Relaxed structures: NbSn2

Hydrostatic pressure was applied to NbSn2. The atoms and the lattice relaxed at each pressure.

NbSn2 (Fddd), at 1 GPa, relaxed in r2SCAN (VASP):
{"group": "Fddd", "origin": 2, "cell": {"a": 5.67, "b": 9.861, "c": 19.148}, "sites": [["Nb", "16g", 0.125, 0.125, 0.4979], ["Sn", "16f", 0.125, 0.2934, 0.625], ["Sn", "16g", 0.125, 0.125, 0.0425]]}

NbSn2 (Fddd), at 1 GPa, relaxed in PBEsol (VASP):
{"group": "Fddd", "origin": 2, "cell": {"a": 5.607, "b": 9.781, "c": 18.993}, "sites": [["Nb", "16g", 0.125, 0.125, 0.4982], ["Sn", "16f", 0.125, 0.2942, 0.625], ["Sn", "16g", 0.125, 0.125, 0.0426]]}

NbSn2 (Fddd), at 2 GPa, relaxed in r2SCAN (VASP):
{"group": "Fddd", "origin": 2, "cell": {"a": 5.651, "b": 9.834, "c": 19.091}, "sites": [["Nb", "16g", 0.125, 0.125, 0.252], ["Sn", "16f", 0.125, 0.2936, 0.125], ["Sn", "16g", 0.125, 0.125, 0.5427]]}

NbSn2 (Fddd), at 2 GPa, relaxed in PBEsol (VASP):
{"group": "Fddd", "origin": 2, "cell": {"a": 5.589, "b": 9.755, "c": 18.938}, "sites": [["Nb", "16g", 0.125, 0.125, 0.2517], ["Sn", "16f", 0.125, 0.2943, 0.125], ["Sn", "16g", 0.125, 0.125, 0.5428]]}

NbSn2 (Fddd), at 3 GPa, relaxed in r2SCAN (VASP):
{"group": "Fddd", "origin": 2, "cell": {"a": 5.633, "b": 9.808, "c": 19.037}, "sites": [["Nb", "16g", 0.125, 0.125, 0.252], ["Sn", "16f", 0.125, 0.2938, 0.125], ["Sn", "16g", 0.125, 0.125, 0.5428]]}

NbSn2 (Fddd), at 3 GPa, relaxed in PBEsol (VASP):
{"group": "Fddd", "origin": 2, "cell": {"a": 5.573, "b": 9.729, "c": 18.886}, "sites": [["Nb", "16g", 0.125, 0.125, 0.2516], ["Sn", "16f", 0.125, 0.2945, 0.125], ["Sn", "16g", 0.125, 0.125, 0.5429]]}

NbSn2 (Fddd), at 4 GPa, relaxed in r2SCAN (VASP):
{"group": "Fddd", "origin": 2, "cell": {"a": 5.616, "b": 9.783, "c": 18.985}, "sites": [["Nb", "16g", 0.125, 0.125, 0.4981], ["Sn", "16f", 0.125, 0.294, 0.625], ["Sn", "16g", 0.125, 0.125, 0.043]]}

NbSn2 (Fddd), at 4 GPa, relaxed in PBEsol (VASP):
{"group": "Fddd", "origin": 2, "cell": {"a": 5.557, "b": 9.705, "c": 18.836}, "sites": [["Nb", "16g", 0.125, 0.125, 0.2516], ["Sn", "16f", 0.125, 0.2947, 0.125], ["Sn", "16g", 0.125, 0.125, 0.5431]]}
